Relaxed structures: Ga6AlAs7

In Ga6AlAs7, one As atom in 14 (site 4 of 4) was replaced by P or S. All runs used one cell of 28 atoms, in which the atoms and the lattice relaxed.

Ga6AlAs7 (I-4m2), relaxed in PBE0:
{"group": "I-4m2", "cell": {"a": 4.015, "c": 39.733}, "sites": [["Al", "2a", 0, 0, 0], ["As", "2c", 0, 0.5, 0.25], ["As", "4f", 0, 0.5, 0.1072], ["As", "4f", 0, 0.5, 0.5356], ["As", "4f", 0, 0.5, 0.6786], ["Ga", "4e", 0, 0, 0.1429], ["Ga", "4e", 0, 0, 0.2857], ["Ga", "4e", 0, 0, 0.4285]]}

P substituting for As (site 4 of 4) in Ga6AlAs7 (I-4m2), 1 in 14, relaxed in r2SCAN:
28
Lattice="3.9991 3.9989 0 3.9991 -3.9989 0 -1.9995 -1.9995 -19.7712" pbc="T T T"
Al 1.999 -1.956 -19.73
Al 2 1.956 -19.73
As 2 -3.999 -18.365
P 2 0 -18.357
Ga 0.039 0 -16.985
Ga 3.96 0 -16.985
As 0 -1.999 -15.566
As 3.999 -1.999 -15.566
Ga 2 -2.012 -14.149
Ga 5.998 -1.987 -14.149
As 2 -3.999 -12.72
As 2 0 -12.74
Ga 0.005 -0.001 -11.311
Ga 3.994 0.001 -11.311
As 0 -1.999 -9.891
As 3.999 -1.999 -9.894
Ga 2.001 -2.001 -8.474
Ga 5.997 -1.998 -8.474
As 2 0 -7.057
As 5.999 0 -7.054
Ga 0.001 -0.006 -5.636
Ga 3.998 0.006 -5.636
As 3.999 -1.999 -4.228
As 3.999 1.999 -4.208
Ga 2.012 -2 -2.8
Ga 5.986 -1.999 -2.8
As 2 0 -1.376
As 5.999 0 -1.376

P substituting for As (site 4 of 4) in Ga6AlAs7 (I-4m2), 1 in 14, relaxed in PBEsol:
28
Lattice="3.9946 3.9946 0 3.9946 -3.9946 0 -1.9973 -1.9973 -19.7407" pbc="T T T"
Al 1.997 -1.951 -19.697
Al 1.997 1.951 -19.697
As 1.997 -3.995 -18.335
P 1.997 0 -18.324
Ga 0.04 0 -16.959
Ga 3.954 0 -16.959
As 0 -1.997 -15.542
As 3.995 -1.997 -15.543
Ga 1.998 -2.011 -14.127
Ga 5.992 -1.984 -14.127
As 1.997 -3.995 -12.699
As 1.997 0 -12.723
Ga 0.007 -0.001 -11.294
Ga 3.988 0.001 -11.294
As 0 -1.997 -9.876
As 3.995 -1.997 -9.88
Ga 1.999 -1.999 -8.461
Ga 5.99 -1.995 -8.461
As 1.997 0 -7.046
As 5.992 0 -7.043
Ga 0.001 -0.007 -5.628
Ga 3.994 0.007 -5.628
As 3.995 -1.997 -4.224
As 3.995 1.997 -4.2
Ga 2.011 -1.998 -2.795
Ga 5.978 -1.997 -2.795
As 1.997 0 -1.376
As 5.992 0 -1.375

P substituting for As (site 4 of 4) in Ga6AlAs7 (I-4m2), 1 in 14, relaxed in PBE0:
28
Lattice="4.0043 4.0041 0 4.0043 -4.0041 0 -2.0021 -2.0021 -19.8083" pbc="T T T"
Al 2.002 -1.957 -19.766
Al 2.002 1.957 -19.766
As 2.002 -4.004 -18.402
P 2.002 0 -18.395
Ga 0.04 0 -17.02
Ga 3.965 0 -17.02
As 0 -2.002 -15.598
As 4.004 -2.002 -15.598
Ga 2.002 -2.014 -14.178
Ga 6.006 -1.99 -14.178
As 2.002 0 -12.765
As 2.002 -4.004 -12.746
Ga 0.005 -0.001 -11.333
Ga 3.999 0.001 -11.333
As 0 -2.002 -9.91
As 4.004 -2.002 -9.913
Ga 2.004 -2.004 -8.489
Ga 6.005 -2 -8.489
As 2.002 0 -7.068
As 6.006 0 -7.066
Ga 0.001 -0.006 -5.645
Ga 4.004 0.006 -5.645
As 4.004 -2.002 -4.234
As 4.004 2.002 -4.214
Ga 2.015 -2.002 -2.801
Ga 5.994 -2.002 -2.801
As 2.002 0 -1.376
As 6.006 0 -1.376

P substituting for As (site 4 of 4) in Ga6AlAs7 (I-4m2), 1 in 14, relaxed in HSE06:
28
Lattice="4.0086 4.0084 0 4.0086 -4.0084 0 -2.0043 -2.0042 -19.8232" pbc="T T T"
Al 2.004 -1.959 -19.781
Al 2.004 1.959 -19.781
As 2.004 -4.008 -18.417
P 2.004 0 -18.41
Ga 0.04 0 -17.034
Ga 3.969 0 -17.034
As 0 -2.004 -15.611
As 4.009 -2.004 -15.611
Ga 2.004 -2.016 -14.189
Ga 6.013 -1.992 -14.189
As 2.004 -4.008 -12.756
As 2.004 0 -12.775
Ga 0.005 -0.001 -11.342
Ga 4.003 0.001 -11.342
As 0 -2.004 -9.918
As 4.009 -2.004 -9.92
Ga 2.006 -2.006 -8.495
Ga 6.011 -2.003 -8.495
As 2.004 0 -7.073
As 6.013 0 -7.071
Ga 0.001 -0.006 -5.649
Ga 4.008 0.006 -5.649
As 4.009 -2.004 -4.236
As 4.009 2.004 -4.216
Ga 2.017 -2.004 -2.803
Ga 6 -2.004 -2.803
As 2.004 0 -1.376
As 6.013 0 -1.375

S substituting for As (site 4 of 4) in Ga6AlAs7 (I-4m2), 1 in 14, relaxed in r2SCAN:
28
Lattice="4.0288 4.0088 0 4.027 -4.007 0 -2.0144 -2.0044 -19.777" pbc="T T T"
As 2.013 -4.007 -18.401
S 2.014 0 -18.419
Ga 3.976 -4.007 -16.956
Ga 4.079 0.001 -16.956
As 0 -2.004 -15.57
As 4.027 -2.003 -15.572
Ga 2.014 -2.007 -14.135
Ga 6.041 -1.999 -14.135
As 2.013 -4.007 -12.726
As 2.014 0 -12.721
Ga -0.001 -0.001 -11.302
Ga 4.029 0.002 -11.302
As 0 -2.004 -9.885
As 4.027 -2.003 -9.888
Ga 2.016 -2.002 -8.472
Ga 6.039 -2.004 -8.472
As 6.042 0.001 -7.051
As 2.014 0 -7.048
Ga -0.001 -0.009 -5.642
Ga 4.029 0.009 -5.642
As 4.027 -2.003 -4.23
As 4.028 2.005 -4.2
Ga 2.033 -2.003 -2.817
Ga 6.022 -2.003 -2.817
As 2.014 0 -1.372
As 6.042 0.001 -1.373
Al 4.028 0.036 0.001
Al 4.028 3.974 0.001

S substituting for As (site 4 of 4) in Ga6AlAs7 (I-4m2), 1 in 14, relaxed in PBEsol:
28
Lattice="4.0236 4.0112 0 4.0216 -4.0092 0 -2.0118 -2.0056 -19.7218" pbc="T T T"
Al 2.011 -1.963 -19.712
Al 2.011 1.964 -19.712
As 2.01 -4.01 -18.352
S 2.011 0 -18.344
Ga 3.979 -4.01 -16.913
Ga 4.065 0.001 -16.913
As 0 -2.005 -15.531
As 4.022 -2.004 -15.532
Ga 2.011 -2.013 -14.098
Ga 6.033 -1.996 -14.098
As 2.01 -4.01 -12.688
As 2.011 0 -12.695
Ga 0.002 -0.002 -11.273
Ga 4.02 0.003 -11.273
As 0 -2.005 -9.859
As 4.022 -2.004 -9.864
Ga 2.014 -2.005 -8.449
Ga 6.03 -2.003 -8.449
As 2.011 0 -7.032
As 6.034 0.001 -7.032
Ga 0 -0.012 -5.625
Ga 4.023 0.013 -5.625
As 4.022 -2.004 -4.224
As 4.023 2.006 -4.182
Ga 2.035 -2.005 -2.806
Ga 6.009 -2.004 -2.806
As 2.011 0 -1.37
As 6.034 0.001 -1.37

S substituting for As (site 4 of 4) in Ga6AlAs7 (I-4m2), 1 in 14, relaxed in HSE06:
28
Lattice="4.0362 4.0152 0 4.0373 -4.0163 0 -2.0181 -2.0076 -19.8382" pbc="T T T"
Al 2.02 -1.972 -19.833
Al 2.017 1.971 -19.833
As 2.019 -4.016 -18.461
S 2.018 0 -18.469
Ga 3.985 -4.015 -17.017
Ga 4.089 -0.002 -17.017
As 0 -2.008 -15.623
As 4.037 -2.008 -15.621
Ga 2.018 -2.011 -14.182
Ga 6.056 -2.006 -14.182
As 2.019 -4.016 -12.767
As 2.018 0 -12.761
Ga -0.001 0 -11.339
Ga 4.037 0 -11.339
As 0 -2.008 -9.917
As 4.037 -2.008 -9.918
Ga 2.02 -2.006 -8.499
Ga 2.016 2.006 -8.499
As 2.018 0 -7.069
As 6.055 -0.001 -7.073
Ga -0.001 -0.009 -5.658
Ga 4.038 0.008 -5.658
As 4.037 -2.008 -4.24
As 4.036 2.007 -4.21
Ga 2.039 -2.008 -2.821
Ga 6.035 -2.009 -2.821
As 2.018 0 -1.374
As 6.055 -0.001 -1.376
